Relaxed structures: CaCoSi2O6

A uniaxial stress strained CaCoSi2O6 along [010]. Positive strain is tensile. The atoms and the rest of the lattice relaxed, so that the only stress is the imposed one.

CaCoSi2O6 (C2/c), spin-polarized, relaxed in PBEsol (VASP):
{"group": "C2/c", "cell": {"a": 9.871, "b": 8.84, "c": 5.187, "beta": 105.43}, "sites": [["Ca", "4e", 0, 0.3005, 0.25], ["Co", "4e", 0, 0.0829, 0.75], ["O", "8f", 0.1176, 0.0917, 0.1426], ["O", "8f", 0.1377, 0.2453, 0.6762], ["O", "8f", 0.1479, 0.4787, 0.013], ["Si", "8f", 0.2121, 0.4038, 0.7741]]}

CaCoSi2O6 (C2/c), spin-polarized, relaxed in r2SCAN (VASP):
{"group": "C2/c", "cell": {"a": 9.87, "b": 8.905, "c": 5.187, "beta": 105.3}, "sites": [["Ca", "4e", 0, 0.3014, 0.25], ["Co", "4e", 0, 0.0838, 0.75], ["O", "8f", 0.1188, 0.0913, 0.1426], ["O", "8f", 0.1382, 0.2485, 0.678], ["O", "8f", 0.1495, 0.4792, 0.0132], ["Si", "8f", 0.2122, 0.4048, 0.7737]]}

CaCoSi2O6 (C2/c), -2% uniaxial strain along [010], spin-polarized, relaxed in PBEsol (VASP):
{"group": "C2/c", "cell": {"a": 9.943, "b": 8.663, "c": 5.206, "beta": 105.49}, "sites": [["Ca", "4e", 0, 0.3024, 0.25], ["Co", "4e", 0, 0.0818, 0.75], ["O", "8f", 0.1182, 0.0932, 0.1421], ["O", "8f", 0.1376, 0.2423, 0.6728], ["O", "8f", 0.1486, 0.4777, 0.0116], ["Si", "8f", 0.2128, 0.4028, 0.7728]]}

CaCoSi2O6 (C2/c), -1% uniaxial strain along [010], spin-polarized, relaxed in PBEsol (VASP):
{"group": "C2/c", "cell": {"a": 9.906, "b": 8.751, "c": 5.197, "beta": 105.46}, "sites": [["Ca", "4e", 0, 0.3014, 0.25], ["Co", "4e", 0, 0.0824, 0.75], ["O", "8f", 0.1179, 0.0924, 0.1424], ["O", "8f", 0.1376, 0.2438, 0.6746], ["O", "8f", 0.1482, 0.4782, 0.0122], ["Si", "8f", 0.2125, 0.4033, 0.7734]]}

CaCoSi2O6 (C2/c), +1% uniaxial strain along [010], spin-polarized, relaxed in PBEsol (VASP):
{"group": "C2/c", "cell": {"a": 9.836, "b": 8.928, "c": 5.177, "beta": 105.39}, "sites": [["Ca", "4e", 0, 0.2996, 0.25], ["Co", "4e", 0, 0.0832, 0.75], ["O", "8f", 0.1173, 0.091, 0.1428], ["O", "8f", 0.1377, 0.2467, 0.6778], ["O", "8f", 0.1476, 0.4791, 0.0137], ["Si", "8f", 0.2118, 0.4042, 0.7748]]}

CaCoSi2O6 (C2/c), +2% uniaxial strain along [010], spin-polarized, relaxed in PBEsol (VASP) (doubtful):
{"group": "C2/c", "cell": {"a": 9.803, "b": 9.016, "c": 5.167, "beta": 105.34}, "sites": [["Ca", "4e", 0, 0.2987, 0.25], ["Co", "4e", 0, 0.0836, 0.75], ["O", "8f", 0.117, 0.0904, 0.1427], ["O", "8f", 0.1377, 0.2483, 0.6794], ["O", "8f", 0.1475, 0.4792, 0.0153], ["Si", "8f", 0.2115, 0.4047, 0.7758]]}

CaCoSi2O6 (C2/c), +2% uniaxial strain along [010], spin-polarized, relaxed in r2SCAN (VASP):
{"group": "C2/c", "cell": {"a": 9.805, "b": 9.087, "c": 5.165, "beta": 105.22}, "sites": [["Ca", "4e", 0, 0.2998, 0.75], ["Co", "4e", 0, 0.0843, 0.25], ["O", "8f", 0.1181, 0.0902, 0.6428], ["O", "8f", 0.1383, 0.2515, 0.1814], ["O", "8f", 0.1491, 0.4798, 0.5155], ["Si", "8f", 0.2116, 0.4057, 0.2755]]}

CaCoSi2O6 (C2/c), +2% uniaxial strain along [010], other dimensions held, spin-polarized, relaxed in PBEsol (VASP):
{"group": "C2/c", "cell": {"a": 9.871, "b": 9.016, "c": 5.187, "beta": 105.43}, "sites": [["Ca", "4e", 0, 0.2983, 0.25], ["Co", "4e", 0, 0.0839, 0.75], ["O", "8f", 0.1173, 0.0905, 0.1426], ["O", "8f", 0.1375, 0.2487, 0.6793], ["O", "8f", 0.1485, 0.48, 0.0135], ["Si", "8f", 0.2119, 0.4048, 0.775]]}
